Relaxed structures: NiCu6Zn

In NiCu6Zn, every Ni atom was replaced by Pd, Pt or Au. Each began in the structure of NiCu6Zn, and the atoms and the lattice relaxed within its symmetry.

PdCu6Zn (P4/mmm), relaxed in PBEsol:
{"group": "P4/mmm", "cell": {"a": 5.165, "c": 3.596}, "sites": [["Cu", "2f", 0, 0.5, 0], ["Cu", "4k", 0.254, 0.254, 0.5], ["Pd", "1a", 0, 0, 0], ["Zn", "1c", 0.5, 0.5, 0]]}

AuCu6Zn (P4/mmm), relaxed in PBEsol:
{"group": "P4/mmm", "cell": {"a": 5.188, "c": 3.664}, "sites": [["Au", "1a", 0, 0, 0], ["Cu", "2f", 0, 0.5, 0], ["Cu", "4k", 0.2573, 0.2573, 0.5], ["Zn", "1c", 0.5, 0.5, 0]]}

AuCu6Zn (P4/mmm), held on the lattice of NiCu6Zn, relaxed in r2SCAN:
{"group": "P4/mmm", "cell": {"a": 5.082, "c": 3.564}, "sites": [["Au", "1a", 0, 0, 0], ["Cu", "2f", 0, 0.5, 0], ["Cu", "4k", 0.2584, 0.2584, 0.5], ["Zn", "1c", 0.5, 0.5, 0]]}

AuCu6Zn (P4/mmm), held on the lattice of NiCu6Zn, relaxed in PBEsol:
{"group": "P4/mmm", "cell": {"a": 5.062, "c": 3.555}, "sites": [["Au", "1a", 0, 0, 0], ["Cu", "2f", 0, 0.5, 0], ["Cu", "4k", 0.2579, 0.2579, 0.5], ["Zn", "1c", 0.5, 0.5, 0]]}
